Relaxed structures: Al4PAs3

The P and As atoms of Al4PAs3 were arranged in different patterns on the sites that they share. All patterns used one cell of 16 atoms with 8 of these sites, and the atoms and the lattice relaxed.

Al4PAs3 (Fmm2), relaxed in PBE (GPAW):
{"group": "Fmm2", "cell": {"a": 8.031, "b": 8.036, "c": 11.345}, "sites": [["Al", "8c", 0, 0.2438, 0.1227], ["Al", "8d", 0.2438, 0, 0.8772], ["As", "4a", 0, 0, 0.5], ["As", "8b", 0.25, 0.25, 0.25], ["P", "4a", 0, 0, 0]]}
